BiNbO4 (Cmc21)

The starting structure is a calculated one from the Open Quantum Materials Database.

Method
We optimised the atoms and lattice with plane-wave r2SCAN in our DFT code, keeping the symmetry. For comparison we relaxed it with the hybrid HSE06 (our DFT code) and PBEsol (our DFT code).

Computing times, on virtual CPUs of a shared AMD EPYC server
Method | k-points | One run
r2SCAN (our DFT code) | 6×4×6 | 76 s on 1 CPU
r2SCAN (VASP) | 6×4×6 | not given
PBEsol (our DFT code) | 6×4×6 | 44 s on 1 CPU
MS2 (VASP) | 6×4×6 | not given
HLE17 (VASP) | 6×4×6 | not given
HSE06 (our DFT code) | 6×4×6 | 1.8 min on 4 CPUs
sX-LDA (VASP) | 4×3×4 | not given
One run is the wall time to compute the 12-atom cell from scratch, at fixed geometry with those k-points, plus any analysis of its bands, orbitals and charges, which differs between methods. Semilocal runs correct the energies, forces and stresses of sX-LDA (VASP) for a coarse k-mesh, and a single run's time leaves them out.

Spin-orbit coupling is left out of the properties listed below, though the crystal holds Bi.

Structure
{"space_group": "Cmc21 (No. 36)", "abc_angstrom": [3.915, 15.103, 5.644], "angles": [90, 90, 90], "sites": [["O", "4a", 0, 0.0933, 0.4211], ["O", "4a", 0, 0.6992, 0.2271], ["O", "4a", 0, 0.3242, 0.1972], ["O", "4a", 0, 0.5196, 0.1403], ["Nb", "4a", 0, 0.5822, 0.4586], ["Bi", "4a", 0, 0.1923, 0.0031]]}

Stability
At 0 K, PBEsol finds it unstable, with imaginary vibration at the zone centre (down to 87i cm⁻¹).

Properties
Property | Method and value
Band gap (eV) | r2SCAN gives 2.76, HSE06 gives 3.74, PBEsol gives 2.31
Formation energy (eV/atom) | r2SCAN gives −2.279, HSE06 gives −2.118, PBEsol gives −2.162
Volume per atom (Å³) | r2SCAN gives 13.91, HSE06 gives 13.97, PBEsol gives 13.72
Harmonic-mean hole mass (m_e) | r2SCAN gives 1.50, PBEsol gives 1.46
Highest TO phonon at Γ (cm⁻¹) | PBEsol gives 857

In r2SCAN the gap is indirect; the valence edge is mainly O p; the conduction edge is mainly Nb d.

Experiment
A sample of this composition has been made, with a cell that fits P-1 (Muktha et al., 2006).